Relaxed structures: WMoAl10

One point defect at a time was put into WMoAl10: Al vacancy (site 1 of 5); Al vacancy (site 2 of 5); W-on-Al antisite (site 2 of 5). The perfect cell has 36 atoms. Its lattice was held, and the atoms relaxed.

A neutral Al vacancy (site 1 of 5) in WMoAl10 (P312), 36-atom cell, relaxed in r2SCAN (VASP):
{"group": "R32", "cell": {"a": 8.43, "c": 26.47}, "sites": [["Al", "3a", 0, 0, 0], ["Al", "6c", 0, 0, 0.1665], ["Al", "6c", 0, 0, 0.3341], ["Al", "9d", 0, 0.6666, 0], ["Al", "9e", 0, 0.3242, 0.5], ["Al", "18f", 0.1071, 0.8895, 0.5805], ["Al", "18f", 0.1082, 0.2238, 0.9167], ["Al", "18f", 0.1097, 0.5546, 0.9164], ["Mo", "9e", 0, 0.6522, 0.5], ["W", "9d", 0, 0.3333, 0]]}

A neutral Al vacancy (site 1 of 5) in WMoAl10 (P312), 36-atom cell, relaxed in PBEsol (GPAW):
{"group": "R32", "cell": {"a": 8.457, "c": 26.5}, "sites": [["Al", "3b", 0, 0, 0.5], ["Al", "6c", 0, 0, 0.1659], ["Al", "6c", 0, 0, 0.3336], ["Al", "9d", 0, 0.3234, 0], ["Al", "9e", 0, 0.6667, 0.5], ["Al", "18f", 0.107, 0.8891, 0.0803], ["Al", "18f", 0.1086, 0.2248, 0.4167], ["Al", "18f", 0.1091, 0.5547, 0.4164], ["Mo", "9d", 0, 0.6515, 0], ["W", "9e", 0, 0.3334, 0.5]]}

A neutral W-on-Al antisite (site 2 of 5) in WMoAl10 (P312), 36-atom cell, relaxed in r2SCAN (VASP):
{"group": "R32", "cell": {"a": 8.43, "c": 26.47}, "sites": [["Al", "3b", 0, 0, 0.5], ["Al", "6c", 0, 0, 0.1683], ["Al", "6c", 0, 0, 0.3333], ["Al", "9d", 0, 0.6657, 0], ["Al", "9e", 0, 0.3349, 0.5], ["Al", "18f", 0.108, 0.554, 0.9166], ["Al", "18f", 0.1081, 0.5541, 0.5833], ["Al", "18f", 0.1103, 0.5548, 0.2492], ["Mo", "9e", 0, 0.6674, 0.5], ["W", "3a", 0, 0, 0], ["W", "9d", 0, 0.3357, 0]]}

A neutral W-on-Al antisite (site 2 of 5) in WMoAl10 (P312), 36-atom cell, relaxed in PBEsol (GPAW):
{"group": "R32", "cell": {"a": 8.457, "c": 26.5}, "sites": [["Al", "3b", 0, 0, 0.5], ["Al", "6c", 0, 0, 0.1684], ["Al", "6c", 0, 0, 0.3334], ["Al", "9d", 0, 0.6666, 0], ["Al", "9e", 0, 0.3352, 0.5], ["Al", "18f", 0.1071, 0.5537, 0.9166], ["Al", "18f", 0.1079, 0.5542, 0.5834], ["Al", "18f", 0.1096, 0.5544, 0.2492], ["Mo", "9e", 0, 0.6674, 0.5], ["W", "3a", 0, 0, 0], ["W", "9d", 0, 0.3353, 0]]}
